Relaxed structures: MgSiO3

In MgSiO3, one Si atom in 6 was replaced by Ga, Ge or Bi. All runs used one cell of 30 atoms, in which the atoms and the lattice relaxed.

MgSiO3 (Cmcm), relaxed in vdW-DF3-opt2 (Quantum ESPRESSO):
{"group": "Cmcm", "cell": {"a": 2.703, "b": 9.143, "c": 6.696}, "sites": [["Mg", "4c", 0, 0.26, 0.25], ["O", "4c", 0, 0.0733, 0.75], ["O", "8f", 0, 0.3732, 0.5558], ["Si", "4a", 0, 0, 0]]}

Ga substituting for Si in MgSiO3 (Cmcm), 1 in 6, spin-polarized, relaxed in PBEsol (our DFT code):
{"group": "C2/m", "cell": {"a": 9.187, "b": 8.193, "c": 6.719, "beta": 91.11}, "sites": [["Ga", "2a", 0, 0, 0], ["Mg", "4i", 0.2393, 0.5, 0.7527], ["Mg", "8j", 0.2413, 0.1674, 0.7479], ["O", "4i", 0.082, 0, 0.7369], ["O", "4i", 0.1252, 0.5, 0.0558], ["O", "4i", 0.1252, 0.5, 0.4467], ["O", "8j", 0.0738, 0.3344, 0.7487], ["O", "8j", 0.1248, 0.1684, 0.4424], ["O", "8j", 0.1317, 0.1835, 0.0629], ["Si", "2c", 0, 0, 0.5], ["Si", "4g", 0, 0.3353, 0], ["Si", "4h", 0, 0.3336, 0.5]]}

Ga substituting for Si in MgSiO3 (Cmcm), 1 in 6, spin-polarized, relaxed in r2SCAN (VASP):
{"group": "C2/m", "cell": {"a": 9.148, "b": 8.173, "c": 6.708, "beta": 91.19}, "sites": [["Ga", "2a", 0, 0, 0], ["Mg", "4i", 0.2391, 0.5, 0.7527], ["Mg", "8j", 0.2416, 0.1673, 0.7462], ["O", "4i", 0.0822, 0, 0.737], ["O", "4i", 0.1251, 0.5, 0.0565], ["O", "4i", 0.1251, 0.5, 0.4468], ["O", "8j", 0.0741, 0.3342, 0.749], ["O", "8j", 0.1248, 0.1684, 0.4426], ["O", "8j", 0.1317, 0.1839, 0.0642], ["Si", "2c", 0, 0, 0.5], ["Si", "4g", 0, 0.3357, 0], ["Si", "4h", 0, 0.3336, 0.5]]}

Ge substituting for Si in MgSiO3 (Cmcm), 1 in 6, relaxed in PBEsol (our DFT code):
{"group": "C2/m", "cell": {"a": 9.159, "b": 8.146, "c": 6.717, "beta": 90.29}, "sites": [["Ge", "2a", 0, 0, 0], ["Mg", "4i", 0.2365, 0.5, 0.7442], ["Mg", "8j", 0.2413, 0.1681, 0.7486], ["O", "4i", 0.079, 0, 0.7423], ["O", "4i", 0.126, 0.5, 0.0546], ["O", "4i", 0.1261, 0.5, 0.4455], ["O", "8j", 0.0724, 0.3333, 0.7488], ["O", "8j", 0.1257, 0.1668, 0.4432], ["O", "8j", 0.1301, 0.1756, 0.0571], ["Si", "2c", 0, 0, 0.5], ["Si", "4g", 0, 0.3358, 0], ["Si", "4h", 0, 0.3331, 0.5]]}

Ge substituting for Si in MgSiO3 (Cmcm), 1 in 6, relaxed in r2SCAN (VASP):
{"group": "C2/m", "cell": {"a": 9.125, "b": 8.122, "c": 6.699, "beta": 90.34}, "sites": [["Ge", "2a", 0, 0, 0], ["Mg", "4i", 0.237, 0.5, 0.7434], ["Mg", "8j", 0.2416, 0.1681, 0.7488], ["O", "4i", 0.0792, 0, 0.7424], ["O", "4i", 0.1257, 0.5, 0.0555], ["O", "4i", 0.1259, 0.5, 0.4452], ["O", "8j", 0.0729, 0.3334, 0.7489], ["O", "8j", 0.1255, 0.1668, 0.4429], ["O", "8j", 0.1298, 0.1755, 0.058], ["Si", "2c", 0, 0, 0.5], ["Si", "4g", 0, 0.3358, 0], ["Si", "4h", 0, 0.3331, 0.5]]}

Ge substituting for Si in MgSiO3 (Cmcm), 1 in 6, relaxed in HSE06 (our DFT code):
{"group": "C2/m", "cell": {"a": 9.13, "b": 8.106, "c": 6.695, "beta": 90.34}, "sites": [["Ge", "2a", 0, 0, 0], ["Mg", "4i", 0.236, 0.5, 0.7422], ["Mg", "8j", 0.2411, 0.1682, 0.7493], ["O", "4i", 0.0786, 0, 0.7427], ["O", "4i", 0.125, 0.5, 0.0551], ["O", "4i", 0.1253, 0.5, 0.4455], ["O", "8j", 0.0724, 0.3334, 0.7488], ["O", "8j", 0.1248, 0.1668, 0.4432], ["O", "8j", 0.129, 0.1754, 0.0576], ["Si", "2c", 0, 0, 0.5], ["Si", "4g", 0, 0.3359, 0], ["Si", "4h", 0, 0.333, 0.5]]}

Bi substituting for Si in MgSiO3 (Cmcm), 1 in 6, relaxed in PBEsol (our DFT code):
{"group": "P-1", "cell": {"a": 5.831, "b": 7.116, "c": 7.524, "alpha": 86.22, "beta": 83.52, "gamma": 81.6}, "sites": [["Bi", "1e", 0.5, 0.5, 0], ["Mg", "2i", 0.0379, 0.2053, 0.9962], ["Mg", "2i", 0.3156, 0.82, 0.7005], ["Mg", "2i", 0.3915, 0.2496, 0.6626], ["O", "2i", 0.0221, 0.1918, 0.2547], ["O", "2i", 0.1264, 0.5785, 0.1386], ["O", "2i", 0.1444, 0.4393, 0.5805], ["O", "2i", 0.1716, 0.0616, 0.57], ["O", "2i", 0.2412, 0.9279, 0.9715], ["O", "2i", 0.2497, 0.7606, 0.3971], ["O", "2i", 0.3683, 0.2399, 0.9323], ["O", "2i", 0.4303, 0.0259, 0.2509], ["O", "2i", 0.4491, 0.4227, 0.3098], ["Si", "1d", 0.5, 0, 0], ["Si", "2i", 0.1619, 0.0085, 0.3587], ["Si", "2i", 0.1626, 0.5429, 0.3621]]}

Bi substituting for Si in MgSiO3 (Cmcm), 1 in 6, relaxed in vdW-DF3-opt2 (Quantum ESPRESSO) (doubtful: this method may have relaxed the cell to another structure than the given one):
{"group": "P-1", "cell": {"a": 6.102, "b": 6.872, "c": 7.639, "alpha": 85.22, "beta": 84.37, "gamma": 82.3}, "sites": [["Bi", "1e", 0.5, 0.5, 0], ["Mg", "2i", 0.0415, 0.2119, 0.9985], ["Mg", "2i", 0.3112, 0.8407, 0.6974], ["Mg", "2i", 0.408, 0.3064, 0.637], ["O", "2i", 0.0099, 0.1582, 0.2637], ["O", "2i", 0.1312, 0.472, 0.5934], ["O", "2i", 0.1319, 0.563, 0.1386], ["O", "2i", 0.2312, 0.78, 0.3905], ["O", "2i", 0.2459, 0.9131, 0.977], ["O", "2i", 0.2733, 0.0882, 0.543], ["O", "2i", 0.3631, 0.2418, 0.9081], ["O", "2i", 0.4281, 0.062, 0.2167], ["O", "2i", 0.4376, 0.4339, 0.3359], ["Si", "1d", 0.5, 0, 0], ["Si", "2i", 0.1529, 0.5495, 0.362], ["Si", "2i", 0.2129, 0.0292, 0.3545]]}

Bi substituting for Si in MgSiO3 (Cmcm), 1 in 6, relaxed in r2SCAN (VASP) (doubtful: this method may have relaxed the cell to another structure than the given one):
{"group": "P-1", "cell": {"a": 6.066, "b": 6.851, "c": 7.59, "alpha": 85.06, "beta": 84.18, "gamma": 82.04}, "sites": [["Bi", "1e", 0.5, 0.5, 0], ["Mg", "2i", 0.0419, 0.2077, 0.9977], ["Mg", "2i", 0.31, 0.8452, 0.7003], ["Mg", "2i", 0.4081, 0.3072, 0.6359], ["O", "2i", 0.0106, 0.1562, 0.2641], ["O", "2i", 0.1301, 0.4714, 0.5934], ["O", "2i", 0.1341, 0.567, 0.1389], ["O", "2i", 0.2306, 0.7807, 0.3906], ["O", "2i", 0.2446, 0.9181, 0.9755], ["O", "2i", 0.2742, 0.0887, 0.5424], ["O", "2i", 0.3651, 0.2446, 0.909], ["O", "2i", 0.4281, 0.0604, 0.2163], ["O", "2i", 0.4371, 0.434, 0.3358], ["Si", "1d", 0.5, 0, 0], ["Si", "2i", 0.1533, 0.5512, 0.3626], ["Si", "2i", 0.2137, 0.0286, 0.3549]]}
